Relaxed structures: SrRu2O6

In SrRu2O6, one Ru atom in 6 was replaced by Ni or Pt. All runs used one cell of 27 atoms, in which the atoms and the lattice relaxed.

Ni substituting for Ru in SrRu2O6 (P-31m), 1 in 6, relaxed in r2SCAN (VASP):
{"group": "R32", "cell": {"a": 8.975, "c": 15.556}, "sites": [["Ni", "3a", 0, 0, 0], ["O", "18f", 0.0673, 0.2028, 0.3993], ["O", "18f", 0.0797, 0.2105, 0.7331], ["O", "18f", 0.0801, 0.1973, 0.0678], ["Ru", "6c", 0, 0, 0.3323], ["Ru", "9d", 0, 0.3186, 0], ["Sr", "9e", 0, 0.6732, 0.5]]}

Ni substituting for Ru in SrRu2O6 (P-31m), 1 in 6, relaxed in PBEsol (VASP):
{"group": "R32", "cell": {"a": 8.953, "c": 15.424}, "sites": [["Ni", "3b", 0, 0, 0.5], ["O", "18f", 0.0685, 0.2035, 0.8995], ["O", "18f", 0.0789, 0.1976, 0.5686], ["O", "18f", 0.0806, 0.2104, 0.2331], ["Ru", "6c", 0, 0, 0.1676], ["Ru", "9e", 0, 0.3192, 0.5], ["Sr", "9d", 0, 0.6725, 0]]}

Ni substituting for Ru in SrRu2O6 (P-31m), 1 in 6, relaxed in BEEF-vdW (VASP):
{"group": "R32", "cell": {"a": 9.099, "c": 15.806}, "sites": [["Ni", "3a", 0, 0, 0], ["O", "18f", 0.0699, 0.2035, 0.399], ["O", "18f", 0.0785, 0.1995, 0.0682], ["O", "18f", 0.0799, 0.2099, 0.7324], ["Ru", "6c", 0, 0, 0.333], ["Ru", "9d", 0, 0.3202, 0], ["Sr", "9e", 0, 0.6709, 0.5]]}

Pt substituting for Ru in SrRu2O6 (P-31m), 1 in 6, relaxed in r2SCAN (VASP):
{"group": "R32", "cell": {"a": 9.122, "c": 15.447}, "sites": [["O", "18f", 0.0726, 0.2049, 0.7343], ["O", "18f", 0.0756, 0.2032, 0.3985], ["O", "18f", 0.0804, 0.2103, 0.0696], ["Pt", "3a", 0, 0, 0], ["Ru", "6c", 0, 0, 0.3319], ["Ru", "9d", 0, 0.3322, 0], ["Sr", "9e", 0, 0.6659, 0.5]]}

Pt substituting for Ru in SrRu2O6 (P-31m), 1 in 6, relaxed in PBEsol (VASP):
{"group": "R32", "cell": {"a": 9.095, "c": 15.327}, "sites": [["O", "18f", 0.0736, 0.2052, 0.7345], ["O", "18f", 0.0758, 0.2035, 0.3988], ["O", "18f", 0.0804, 0.21, 0.0699], ["Pt", "3a", 0, 0, 0], ["Ru", "6c", 0, 0, 0.3318], ["Ru", "9d", 0, 0.3322, 0], ["Sr", "9e", 0, 0.666, 0.5]]}

Pt substituting for Ru in SrRu2O6 (P-31m), 1 in 6, relaxed in BEEF-vdW (VASP):
{"group": "R32", "cell": {"a": 9.229, "c": 15.718}, "sites": [["O", "18f", 0.0734, 0.2051, 0.2337], ["O", "18f", 0.0764, 0.2037, 0.8982], ["O", "18f", 0.0806, 0.2106, 0.5693], ["Pt", "3b", 0, 0, 0.5], ["Ru", "6c", 0, 0, 0.1678], ["Ru", "9e", 0, 0.3323, 0.5], ["Sr", "9d", 0, 0.6653, 0]]}
